Relaxed structures: Ga3Al2Sb5

In Ga3Al2Sb5, one Al atom in 8 was replaced by B or Ge. All runs used one cell of 40 atoms, in which the atoms and the lattice relaxed.

Ga3Al2Sb5 (C2), relaxed in r2SCAN (our DFT code):
{"group": "C2", "cell": {"a": 13.749, "b": 6.152, "c": 9.722, "beta": 135.0}, "sites": [["Al", "4c", 0.0996, 0.1004, 0.2996], ["Ga", "2b", 0, 0.5995, 0.5], ["Ga", "4c", 0.2005, 0.5999, 0.0999], ["Sb", "2a", 0, 0.3529, 0], ["Sb", "4c", 0.1006, 0.8486, 0.8002], ["Sb", "4c", 0.1998, 0.3499, 0.6009]]}

Ga3Al2Sb5 (C2), relaxed in B1WC (VASP):
{"group": "C2", "cell": {"a": 13.596, "b": 6.109, "c": 9.614, "beta": 135.0}, "sites": [["Al", "4c", 0.0995, 0.8997, 0.8996], ["Ga", "2b", 0, 0.4004, 0.5], ["Ga", "4c", 0.2006, 0.4001, 0.3014], ["Sb", "2a", 0, 0.646, 0], ["Sb", "4c", 0.1008, 0.1519, 0.4014], ["Sb", "4c", 0.1997, 0.6501, 0.7981]]}

Ga3Al2Sb5 (C2), relaxed in HSE06 (VASP):
{"group": "C2", "cell": {"a": 13.736, "b": 6.151, "c": 9.713, "beta": 135.0}, "sites": [["Al", "4c", 0.1999, 0.8997, 0.2997], ["Ga", "2b", 0, 0.9004, 0.5], ["Ga", "4c", 0.1005, 0.4001, 0.9001], ["Sb", "2a", 0, 0.6478, 0], ["Sb", "4c", 0.0992, 0.1501, 0.3994], ["Sb", "4c", 0.1997, 0.6511, 0.8001]]}

B substituting for Al in Ga3Al2Sb5 (C2), 1 in 8, relaxed in r2SCAN (our DFT code):
40
Lattice="-6.8199 6.1071 6.8151 6.8209 6.109 -6.8158 -6.8228 -6.1082 -6.8171" pbc="T T T"
Sb -1.336 0.974 -10.964
Ga -3.426 2.374 -10.173
Ga -0.755 -0.601 -8.91
Sb -2.715 3.967 -8.189
Sb -2.938 -1.954 -8.116
B -4.781 -0.612 -7.507
Al 2.042 2.441 -7.5
Al -4.78 5.494 -7.502
Sb -6.612 -1.968 -6.889
Sb 0.004 0.872 -6.841
Al -2.087 2.364 -6.174
Al 4.759 5.513 -6.173
Sb -4.162 0.737 -5.667
Sb 2.699 3.995 -5.449
Sb -4.096 7.029 -5.439
Ga -6.096 -3.579 -4.821
Ga -6.121 2.368 -4.813
Ga 0.643 5.487 -4.695
Sb -1.423 3.936 -4.106
Sb -8.215 0.973 -4.022
Ga -3.374 -0.619 -3.485
Ga -10.278 2.53 -3.356
Ga -3.452 5.483 -3.391
Sb -5.51 3.939 -2.754
Sb -5.435 -2.106 -2.73
Sb 1.427 6.855 -2.521
Ga -7.486 -0.594 -2.016
Ga -0.634 2.516 -2.032
Ga -0.631 8.47 -2.005
Sb -2.703 0.953 -1.429
Sb -2.729 7 -1.349
Al -4.775 2.439 -0.685
Sb -6.838 0.935 0.05
Sb -0.006 10.056 0.006
Al -8.91 2.505 0.668
Al -1.981 5.507 0.725
Sb -4.046 3.928 1.394
Ga -6.101 5.479 2.035
Sb -8.122 3.929 2.758
Sb -5.461 7.038 4.076

B substituting for Al in Ga3Al2Sb5 (C2), 1 in 8, relaxed in PBEsol (our DFT code):
40
Lattice="-6.7956 6.0874 6.7883 6.7912 6.0715 -6.7784 -6.8025 -6.0826 -6.7996" pbc="T T T"
Sb -1.337 0.97 -10.929
Ga -3.426 2.348 -10.125
Ga -0.765 -0.608 -8.883
Sb -2.712 3.944 -8.157
Sb -2.949 -1.939 -8.088
B -4.769 -0.614 -7.481
Al 2.03 2.424 -7.465
Al -4.772 5.464 -7.469
Sb -6.582 -1.951 -6.872
Sb 0.001 0.853 -6.819
Al -2.089 2.341 -6.151
Al 4.735 5.483 -6.145
Sb -4.161 0.717 -5.66
Sb 2.677 3.975 -5.42
Sb -4.09 6.993 -5.412
Ga -6.072 -3.556 -4.811
Ga -6.099 2.348 -4.796
Ga 0.63 5.459 -4.662
Sb -1.433 3.91 -4.089
Sb -8.195 0.978 -4
Ga -3.356 -0.618 -3.483
Ga -3.449 5.453 -3.371
Ga -10.25 2.525 -3.342
Sb -5.414 -2.088 -2.725
Sb -5.504 3.917 -2.745
Sb 1.421 6.809 -2.492
Ga -7.458 -0.587 -2.01
Ga -0.63 2.51 -2.018
Ga -0.628 8.422 -1.986
Sb -2.694 0.954 -1.437
Sb -2.725 6.963 -1.336
Al -4.76 2.429 -0.682
Sb -0.013 10.005 0.017
Sb -6.818 0.933 0.052
Al -8.882 2.505 0.655
Al -1.969 5.481 0.734
Sb -4.03 3.906 1.395
Ga -6.076 5.455 2.025
Sb -8.086 3.91 2.748
Sb -5.447 7.012 4.059

B substituting for Al in Ga3Al2Sb5 (C2), 1 in 8, relaxed in B1WC (VASP):
40
Lattice="-6.756 6.0649 6.7388 6.7564 6.0637 -6.7372 -6.748 -6.0654 -6.7304" pbc="T T T"
Sb -1.312 0.974 -10.838
Ga -3.388 2.346 -10.042
Ga -0.747 -0.602 -8.813
Sb -2.68 3.939 -8.089
Sb -2.909 -1.93 -8.019
B -4.727 -0.611 -7.413
Al 2.027 2.423 -7.41
Al -4.728 5.452 -7.406
Sb -6.532 -1.948 -6.801
Sb 0.01 0.856 -6.765
Al -2.065 2.339 -6.098
Al 4.711 5.473 -6.107
Sb -4.121 0.724 -5.603
Sb 2.668 3.971 -5.379
Sb -4.051 6.98 -5.366
Ga -6.027 -3.549 -4.761
Ga -6.05 2.342 -4.748
Ga 0.631 5.447 -4.629
Sb -1.414 3.908 -4.054
Sb -8.129 0.974 -3.956
Ga -3.327 -0.618 -3.45
Ga -10.171 2.514 -3.301
Ga -3.421 5.44 -3.343
Sb -5.373 -2.081 -2.696
Sb -5.461 3.911 -2.718
Sb 1.417 6.801 -2.484
Ga -7.404 -0.591 -1.982
Ga -0.623 2.503 -2.002
Ga -0.619 8.402 -1.976
Sb -2.672 0.951 -1.423
Sb -2.698 6.947 -1.326
Al -4.727 2.42 -0.672
Sb -0.008 9.978 0.011
Sb -6.77 0.926 0.061
Al -8.82 2.493 0.66
Al -1.956 5.464 0.729
Sb -4.002 3.896 1.388
Ga -6.034 5.438 2.013
Sb -8.032 3.901 2.736
Sb -5.411 6.994 4.029

B substituting for Al in Ga3Al2Sb5 (C2), 1 in 8, relaxed in HSE06 (VASP):
40
Lattice="-6.798 6.1053 6.8078 6.8024 6.1106 -6.8081 -6.8175 -6.1103 -6.8229" pbc="T T T"
Sb -1.345 0.969 -10.966
Ga -3.432 2.373 -10.174
Ga -0.766 -0.601 -8.907
Sb -2.719 3.964 -8.188
Sb -2.952 -1.955 -8.117
B -4.778 -0.611 -7.508
Al 2.032 2.444 -7.496
Sb -6.595 -1.966 -6.896
Sb 0 0.874 -6.841
Al -2.094 2.362 -6.175
Al 4.744 5.517 -6.169
Sb -4.164 0.73 -5.677
Sb 2.69 3.995 -5.446
Sb -4.089 7.027 -5.446
Ga -6.091 -3.579 -4.828
Ga -6.111 2.366 -4.82
Ga 0.638 5.491 -4.691
Sb -1.425 3.931 -4.11
Sb -8.201 0.966 -4.031
Ga -3.37 -0.617 -3.492
Ga -10.259 2.528 -3.364
Ga -3.449 5.484 -3.393
Sb -5.502 3.934 -2.755
Sb -5.426 -2.109 -2.734
Sb 1.431 6.846 -2.511
Ga -7.473 -0.594 -2.019
Ga -0.633 2.519 -2.03
Ga -0.626 8.469 -2.005
Sb -2.699 0.951 -1.432
Sb -2.722 6.997 -1.347
Al -11.579 -0.617 -0.696
Al -4.766 2.439 -0.688
Sb -6.825 0.935 0.046
Sb -0.002 10.056 0.006
Al -8.893 2.508 0.656
Al -1.97 5.506 0.722
Sb -4.032 3.925 1.388
Ga -6.084 5.479 2.027
Sb -8.1 3.922 2.749
Sb -5.442 7.035 4.073

Ge substituting for Al in Ga3Al2Sb5 (C2), 1 in 8, relaxed in r2SCAN (our DFT code):
40
Lattice="-6.8918 6.1707 6.889 6.8918 6.1713 -6.8895 -6.8883 -6.1708 -6.8855" pbc="T T T"
Sb -1.369 0.944 -11.023
Ga -3.423 2.48 -10.328
Ga -0.679 -0.598 -8.967
Sb -2.718 -2.183 -8.281
Sb -2.746 4.017 -8.273
Ge -4.823 -0.62 -7.579
Al 2.066 2.465 -7.578
Sb 0.007 0.908 -6.883
Al -2.052 2.466 -6.213
Al 4.825 5.559 -6.204
Sb -4.135 0.952 -5.476
Sb 2.754 4.014 -5.508
Sb -4.138 7.094 -5.501
Ga -6.184 -3.703 -4.798
Ga -6.222 2.477 -4.816
Ga 0.679 5.535 -4.821
Sb -8.271 0.943 -4.118
Sb -1.388 4.007 -4.131
Ga -3.438 -0.632 -3.438
Ga -3.452 5.548 -3.442
Sb -5.515 -2.15 -2.753
Sb -5.52 4.012 -2.759
Sb 1.37 7.129 -2.789
Ga -7.575 -0.608 -2.065
Ga -0.685 2.461 -2.092
Ga -0.7 8.64 -2.056
Sb -2.749 0.934 -1.392
Sb -2.756 7.095 -1.387
Al -11.714 -0.619 -0.688
Al -4.824 2.466 -0.689
Sb -6.889 0.919 0.01
Sb -0.026 3.969 0.009
Sb -0.001 10.172 -0.001
Al -8.957 2.459 0.713
Al -2.069 5.568 0.696
Sb -4.13 4.006 1.385
Ga -6.195 5.546 2.074
Sb -8.259 4.01 2.77
Ga -3.461 8.641 3.431
Sb -5.513 7.102 4.127

Ge substituting for Al in Ga3Al2Sb5 (C2), 1 in 8, relaxed in PBEsol (our DFT code):
40
Lattice="-6.8818 6.1474 6.8702 6.8818 6.1469 -6.8697 -6.8714 -6.1474 -6.8598" pbc="T T T"
Sb -1.356 0.943 -10.998
Ga -3.406 2.46 -10.286
Ga -0.671 -0.592 -8.947
Sb -2.718 -2.155 -8.251
Sb -2.736 4.003 -8.244
Ge -4.811 -0.619 -7.552
Al 2.065 2.454 -7.554
Al -4.811 5.529 -7.549
Sb 0.014 0.895 -6.862
Al -2.044 2.447 -6.197
Al 4.818 5.535 -6.193
Sb -4.127 0.928 -5.461
Sb 2.748 4.005 -5.494
Sb -4.128 7.066 -5.478
Ga -6.161 -3.682 -4.779
Ga -6.211 2.457 -4.8
Ga 0.673 5.507 -4.808
Sb -8.258 0.941 -4.085
Sb -1.395 3.997 -4.119
Ga -3.42 -0.638 -3.421
Ga -3.451 5.526 -3.427
Sb -5.51 3.992 -2.752
Sb 1.372 7.086 -2.774
Sb -5.501 -2.133 -2.738
Ga -0.678 2.458 -2.09
Ga -7.56 -0.608 -2.048
Ga -0.697 8.597 -2.042
Sb -2.739 0.938 -1.39
Sb -2.753 7.063 -1.382
Al -4.815 2.455 -0.685
Sb -6.88 0.919 0.013
Sb -0.017 3.971 0.006
Sb -0.001 10.132 0
Al -8.943 2.456 0.72
Al -2.069 5.552 0.703
Sb -4.123 3.984 1.388
Ga -6.175 5.525 2.071
Sb -8.23 3.998 2.769
Ga -3.464 8.615 3.423
Sb -5.505 7.076 4.117

Ge substituting for Al in Ga3Al2Sb5 (C2), 1 in 8, relaxed in HSE06 (VASP):
40
Lattice="-6.8832 6.17 6.8817 6.8838 6.1711 -6.8821 -6.8802 -6.1707 -6.8781" pbc="T T T"
Sb -1.368 0.941 -11.013
Ga -3.418 2.48 -10.317
Ga -0.678 -0.598 -8.954
Sb -2.719 -2.183 -8.269
Sb -2.745 4.017 -8.261
Ge -4.817 -0.62 -7.57
Al 2.064 2.466 -7.569
Sb 0.008 0.913 -6.875
Al -2.05 2.467 -6.207
Al 4.818 5.559 -6.198
Sb -4.128 0.951 -5.476
Sb 2.753 4.013 -5.505
Sb -4.131 7.093 -5.498
Ga -6.177 -3.704 -4.796
Ga -6.214 2.477 -4.813
Ga 0.68 5.534 -4.817
Sb -8.261 0.939 -4.115
Sb -1.387 4.005 -4.129
Ga -3.434 -0.633 -3.435
Ga -3.448 5.547 -3.438
Sb -5.513 4.008 -2.754
Sb 1.37 7.126 -2.782
Sb -5.508 -2.153 -2.748
Ga -7.566 -0.608 -2.06
Ga -0.685 2.461 -2.088
Ga -0.7 8.64 -2.052
Sb -2.748 0.933 -1.388
Sb -2.754 7.094 -1.383
Al -11.699 -0.619 -0.686
Al -4.818 2.466 -0.687
Sb -6.88 0.923 0.011
Sb -0.025 3.975 0.008
Sb -0.001 10.177 -0.001
Al -8.946 2.459 0.711
Al -2.067 5.568 0.694
Sb -4.123 4.005 1.381
Ga -6.187 5.545 2.07
Sb -8.249 4.007 2.764
Ga -3.456 8.639 3.427
Sb -5.506 7.099 4.125
